Relaxed structures: Sn3GeO8

One point defect at a time was put into Sn3GeO8: Sn vacancy (site 1 of 3); Sn vacancy (site 2 of 3); Sn vacancy (site 3 of 3). The perfect cell has 24 atoms. Its lattice was held, and the atoms relaxed.

A neutral Sn vacancy (site 1 of 3) in Sn3GeO8 (Pmmm), 24-atom cell, spin-polarized, relaxed in PBEsol (Quantum ESPRESSO):
{"group": "Cmmm", "cell": {"a": 6.279, "b": 13.214, "c": 6.671}, "sites": [["Ge", "4e", 0.25, 0.25, 0], ["O", "4k", 0, 0, 0.3037], ["O", "4l", 0, 0.5, 0.3091], ["O", "8n", 0, 0.2552, 0.1829], ["O", "8p", 0.2327, 0.1117, 0], ["O", "8q", 0.2439, 0.1535, 0.5], ["Sn", "2a", 0, 0, 0], ["Sn", "4h", 0.2496, 0, 0.5], ["Sn", "4j", 0, 0.254, 0.5]]}

A neutral Sn vacancy (site 3 of 3) in Sn3GeO8 (Pmmm), 24-atom cell, spin-polarized, relaxed in PBEsol (Quantum ESPRESSO):
{"group": "Cmmm", "cell": {"a": 6.279, "b": 13.214, "c": 6.671}, "sites": [["Ge", "4i", 0, 0.2482, 0], ["O", "4i", 0, 0.1046, 0], ["O", "4i", 0, 0.3938, 0], ["O", "4j", 0, 0.1506, 0.5], ["O", "4j", 0, 0.3468, 0.5], ["O", "8m", 0.25, 0.25, 0.1809], ["O", "8o", 0.2433, 0.5, 0.3002], ["Sn", "2c", 0, 0.5, 0.5], ["Sn", "4f", 0.25, 0.25, 0.5], ["Sn", "4g", 0.248, 0, 0]]}
